Relaxed structures: Hf3Al3C5

In Hf3Al3C5, every Hf atom was replaced by Ti or Zr. Each began in the structure of Hf3Al3C5, and the atoms and the lattice relaxed within its symmetry.

Hf3Al3C5 (P63/mmc), relaxed in r2SCAN+SOC:
{"group": "P6_3/mmc", "cell": {"a": 3.317, "c": 27.383}, "sites": [["Al", "2b", 0, 0, 0.25], ["Al", "4f", "1/3", "2/3", 0.1765], ["C", "2c", "1/3", "2/3", 0.25], ["C", "4e", 0, 0, 0.1509], ["C", "4f", "1/3", "2/3", 0.0497], ["Hf", "2a", 0, 0, 0], ["Hf", "4f", "1/3", "2/3", 0.5944]]}

Ti3Al3C5 (P63/mmc), relaxed in r2SCAN+SOC:
{"group": "P6_3/mmc", "cell": {"a": 3.211, "c": 26.209}, "sites": [["Al", "2b", 0, 0, 0.25], ["Al", "4f", "1/3", "2/3", 0.1722], ["C", "2c", "1/3", "2/3", 0.25], ["C", "4e", 0, 0, 0.1449], ["C", "4f", "1/3", "2/3", 0.0475], ["Ti", "2a", 0, 0, 0], ["Ti", "4f", "1/3", "2/3", 0.5904]]}

Zr3Al3C5 (P63/mmc), relaxed in r2SCAN+SOC:
{"group": "P6_3/mmc", "cell": {"a": 3.348, "c": 27.637}, "sites": [["Al", "2b", 0, 0, 0.25], ["Al", "4f", "1/3", "2/3", 0.1774], ["C", "2c", "1/3", "2/3", 0.25], ["C", "4e", 0, 0, 0.1525], ["C", "4f", "1/3", "2/3", 0.0502], ["Zr", "2a", 0, 0, 0], ["Zr", "4f", "1/3", "2/3", 0.5955]]}

Ti3Al3C5 (P63/mmc), held on the lattice of Hf3Al3C5, relaxed in r2SCAN:
{"group": "P6_3/mmc", "cell": {"a": 3.319, "c": 27.392}, "sites": [["Al", "2b", 0, 0, 0.25], ["Al", "4f", "1/3", "2/3", 0.1708], ["C", "2c", "1/3", "2/3", 0.25], ["C", "4e", 0, 0, 0.1441], ["C", "4f", "1/3", "2/3", 0.0472], ["Ti", "2a", 0, 0, 0], ["Ti", "4f", "1/3", "2/3", 0.589]]}

Ti3Al3C5 (P63/mmc), held on the lattice of Hf3Al3C5, relaxed in PBEsol:
{"group": "P6_3/mmc", "cell": {"a": 3.307, "c": 27.255}, "sites": [["Al", "2b", 0, 0, 0.25], ["Al", "4f", "1/3", "2/3", 0.17], ["C", "2c", "1/3", "2/3", 0.25], ["C", "4e", 0, 0, 0.1426], ["C", "4f", "1/3", "2/3", 0.0467], ["Ti", "2a", 0, 0, 0], ["Ti", "4f", "1/3", "2/3", 0.5884]]}

Ti3Al3C5 (P63/mmc), held on the lattice of Hf3Al3C5, relaxed in r2SCAN+SOC:
{"group": "P6_3/mmc", "cell": {"a": 3.317, "c": 27.383}, "sites": [["Al", "2b", 0, 0, 0.25], ["Al", "4f", "1/3", "2/3", 0.1709], ["C", "2c", "1/3", "2/3", 0.25], ["C", "4e", 0, 0, 0.1441], ["C", "4f", "1/3", "2/3", 0.0472], ["Ti", "2a", 0, 0, 0], ["Ti", "4f", "1/3", "2/3", 0.589]]}
